ScInZr2O4 (Cmmm)

ScInZr2O4 was derived from ScInZr2N4 (Cmmm; itself made from ZrN by substitution) by replacing N by O.

Method
Structure relaxed by r2SCAN in our DFT code. Relaxed separately: the hybrid HSE06 (our DFT code), PBEsol (our DFT code) and the machine-learned potential MACE-MPA-0.

Computing times, on virtual CPUs of a shared Intel Xeon server
Method | k-points | One run
r2SCAN (our DFT code) | 7×7×12 | 92 s on 1 CPU
PBEsol (our DFT code) | 7×7×12 | 66 s on 1 CPU
rMS-RPBEl (VASP) | 7×7×12 | not given
HSE06 (our DFT code) | 6×6×10 | 74 s on 4 CPUs
HISS (our DFT code) | 6×6×10 | 77 s on 4 CPUs
MACE-MPA-0 | n/a | under 1 s on 1 CPU
One run is the wall time to compute the 8-atom cell from scratch, at fixed geometry with those k-points, plus any analysis of its bands, orbitals and charges, which differs between methods.

A machine-learned potential finds that this structure, once disturbed, distorts and gains at least 264 meV per atom. HSE06 tends to make a metal's bands too wide and its moments too large, so a GGA is often nearer to measurement. The density of states is a broadened average over interpolated bands, and can be 20% or more from the value at the Fermi level itself.

Structure
data_ScInZr2O4
_symmetry_space_group_name_H-M 'Cmmm'
_symmetry_Int_Tables_number 65
_cell_length_a 6.801
_cell_length_b 10.152
_cell_length_c 3.056
_cell_angle_alpha 90
_cell_angle_beta 90
_cell_angle_gamma 90
loop_
_atom_site_label
_atom_site_fract_x
_atom_site_fract_y
_atom_site_fract_z
O1 0.2003 0 0
O2 0 0.2019 0.5
Sc1 0 0 0.5
Zr1 0.25 0.25 0
In1 0 0.5 0.5

Stability
At 0 K, PBEsol finds it unstable, with imaginary vibration at the zone centre (down to 112i cm⁻¹).

Properties
Property | Method and value
Formation energy (eV/atom) | r2SCAN gives −2.411, HSE06 gives −2.248, PBEsol gives −2.309, MACE-MPA-0 gives −2.341
Volume per atom (Å³) | r2SCAN gives 13.19, HSE06 gives 13.08, PBEsol gives 12.85, MACE-MPA-0 gives 13.29
Density of states at E_F (states/eV per atom) | r2SCAN gives 0.38, HSE06 gives 0.29, PBEsol gives 0.42
Highest phonon at Γ (cm⁻¹) | PBEsol gives 565, MACE-MPA-0 gives 500

It has no band gap in r2SCAN, and the states at the Fermi level are mainly Zr d. It has none in HSE06 or HISS either.